Tetragonal BaRuGa6 from first principles

BaRuGa6 was modelled from BaIrGa6 (P4/mmm) by replacing Ir by Ru.

How was it computed?
r2SCAN: meta-GGA DFT (VASP), gave the structure
HSE06: hybrid DFT (VASP), at the r2SCAN geometry
PBEsol: plane-wave DFT (VASP), relaxed for itself
SevenNet-0: machine-learned potential, relaxed for itself

Computing times, on virtual CPUs of a shared Intel Xeon server
Method | k-points | One run
r2SCAN (VASP) | 8×8×5 | not given
r2SCAN (GPAW) | 8×8×5 | 3.1 min on 6 CPUs
PBEsol (VASP) | 8×8×5 | not given
MS2 (GPAW) | 8×8×5 | 5 min on 2 CPUs
HSE06 (VASP) | 8×8×4 | not given
SevenNet-0 | n/a | under 1 s on 1 CPU
PBEsol+DMFT (w2dynamics) | 8×8×4 | not given
One run is the wall time to compute the 8-atom cell from scratch, at fixed geometry with those k-points, plus any analysis of its bands, orbitals and charges, which differs between methods. HSE06 (VASP) takes its exact exchange from every second k-point along each axis. DMFT's k-points and times are for primitive cells, which can have fewer atoms, and one run covers its bands and all the iterations of its loop.

HSE06 tends to make a metal's bands too wide and its moments too large, so a GGA is often nearer to measurement. The density of states is a broadened average over interpolated bands, and can be 20% or more from the value at the Fermi level itself.

Where are the atoms?
data_BaRuGa6
_symmetry_space_group_name_H-M 'P4/mmm'
_symmetry_Int_Tables_number 123
_cell_length_a 4.393
_cell_length_b 4.393
_cell_length_c 8.306
_cell_angle_alpha 90
_cell_angle_beta 90
_cell_angle_gamma 90
loop_
_atom_site_label
_atom_site_fract_x
_atom_site_fract_y
_atom_site_fract_z
Ga1 0.5 0.5 0.1535
Ga2 0 0.5 0.3393
Ba1 0 0 0
Ru1 0 0 0.5

What does the calculation predict?
Formation energy (eV/atom): r2SCAN gives −0.353, PBEsol gives −0.336, SevenNet-0 gives −0.374
Volume per atom (Å³): r2SCAN gives 20.03, PBEsol gives 19.59, SevenNet-0 gives 20.68
Bulk modulus (GPa): SevenNet-0 gives 62
Density of states at E_F (states/eV per atom): r2SCAN gives 0.43, HSE06 gives 0.32, PBEsol gives 0.43

It has no band gap in r2SCAN, and the states at the Fermi level are mainly Ru d and Ga p. It has none in HSE06 either. Dynamical mean-field theory (PBEsol+DMFT in w2dynamics; U = 4.7 eV and J = 0.62 eV on Ru d) describes the paramagnet at 600 K. Such results depend on U and J. The paramagnet is a Fermi liquid. It has a mass enhancement of 1.1 and no large unscreened d moment.

What is known of its stability?
At 0 K, SevenNet-0 finds no imaginary vibration in a supercell of 64 atoms.